Computed properties of Sn2GeC (P3m1)

This crystal was built from SiC (P63mc) by replacing 50% of the C by Ge in an ordered pattern, then replacing Si by Sn.

How was it computed?
We optimised the atoms and lattice with plane-wave LDA, keeping the symmetry. For comparison we relaxed it with the machine-learned potential SevenNet-l3i5.

Computing times, on virtual CPUs of a shared Intel Xeon (Granite Rapids) server
Method | k-points | One run
LDA | 10×10×5 | 44 s on 1 CPU
SevenNet-l3i5 | n/a | under 1 s on 1 CPU
One run is the wall time to compute the 4-atom cell from scratch, at fixed geometry with those k-points, plus any analysis of its bands, orbitals and charges, which differs between methods.

The density of states is a broadened average over interpolated bands, and can be 20% or more from the value at the Fermi level itself. The formation energy's elemental references include diamond-cubic C. The Fermi velocity is from interpolated bands, which at times puts it 10 to 20% too low.

What does the calculation predict?
Property | Method and value
Formation energy (eV/atom) | LDA gives 0.680, SevenNet-l3i5 gives 0.610
Volume per atom (Å³) | LDA gives 21.14, SevenNet-l3i5 gives 22.83
Bulk modulus (GPa) | SevenNet-l3i5 gives 71
Density of states at E_F (states/eV per atom) | LDA gives 0.18
Highest phonon at Γ (cm⁻¹) | LDA gives 532, SevenNet-l3i5 gives 452
Mean Fermi velocity (10⁵ m/s) | LDA gives 4.4

It has no band gap in LDA. With 14×14×7 k-points in place of 10×10×5, LDA gives a density of states at E_F of 0.23 states/eV per atom and a mean Fermi velocity of 3.7 × 10⁵ m/s.

What is known of its stability?
At 0 K, LDA finds no imaginary vibration at the zone centre. In LDA it is unstable against its elements.

Where are the atoms?
The crystal is trigonal (P3m1). Its primitive cell in POSCAR format:
Sn2GeC
1.0
3.8498 0 0
-1.9249 3.334 0
0 0 6.5886
Ge C Sn
1 1 2
Direct
0.3333 0.6667 0.8644
0.6667 0.3333 0.3754
0.3333 0.6667 0.4669
0.6667 0.3333 0.0433